Crystal record: Sc3YSe3S3 (R3)

This crystal was built from Sc3InS6 (R3) by making a 1 + 1 superlattice of S and Se (0001) planes, then replacing In by Y.

Structure relaxed by HSE06 in the program VASP. Relaxed separately: r2SCAN (VASP) and the machine-learned potential MACE-MPA-0.

Computing times, on virtual CPUs of a shared AMD EPYC server
Method | k-points | One run
HSE06 (VASP) | 3×3×3 | 10 min on 16 CPUs
r2SCAN (VASP) | 5×5×5 | 5.1 min on 2 CPUs
mBJ (VASP) | 5×5×5 | 18 min on 2 CPUs
MS0 (VASP) | 5×5×5 | 5.8 min on 2 CPUs
PBE0 (VASP) | 3×3×3 | 6.4 min on 16 CPUs
MACE-MPA-0 | n/a | under 1 s on 1 CPU
One run is the wall time to compute the 10-atom cell from scratch, at fixed geometry with those k-points, plus any analysis of its bands, orbitals and charges, which differs between methods. Semilocal runs correct the energies, forces and stresses of HSE06 (VASP) for a coarse k-mesh, and a single run's time leaves them out.

The formation energy's elemental references include the S8 molecule. The HSE06 k-mesh is coarse, which can put its gap about 0.05 eV off.

The crystal is trigonal (R3). Its primitive cell in fractional coordinates:
a, b, c = 6.716, 6.716, 7.185 Å; α, β, γ = 117.87°, 90°, 120°
Se 0.9081 0.5096 0.789
Se 0.2794 0.1874 0.789
Se 0.6016 0.8809 0.789
S 0.7895 0.9108 0.2957
S 0.3848 0.1743 0.2957
S 0.1214 0.5062 0.2957
Sc 0.0057 0.0114 0.017
Sc 0.1911 0.3822 0.5732
Sc 0.5007 0.0013 0.502
Y 0.7045 0.4091 0.1136

Y has 3 S at 2.71 and 3 Se at 2.88 Å; Sc has 3 S at 2.58 to 2.62 and 3 Se at 2.66 to 2.73 Å.

At 0 K, MACE-MPA-0 finds no imaginary vibration in a supercell of 80 atoms.

Property | HSE06 | r2SCAN | MACE-MPA-0
Band gap (eV) | 2.45 | 1.83 | n/a
Formation energy (eV/atom) | −2.061 | −2.108 | −1.820
Volume per atom (Å³) | 23.63 | 23.75 | 23.87
Bulk modulus (GPa) | n/a | n/a | 66
Harmonic-mean electron mass (m_e) | n/a | 1.191 | n/a
Harmonic-mean hole mass (m_e) | n/a | 0.55 | n/a

In HSE06 the gap is indirect. PBE0 typically makes a semiconductor's gap 0.5 eV too wide. The hybrid PBE0 in the program VASP disagrees on the band gap, giving 3.11 eV.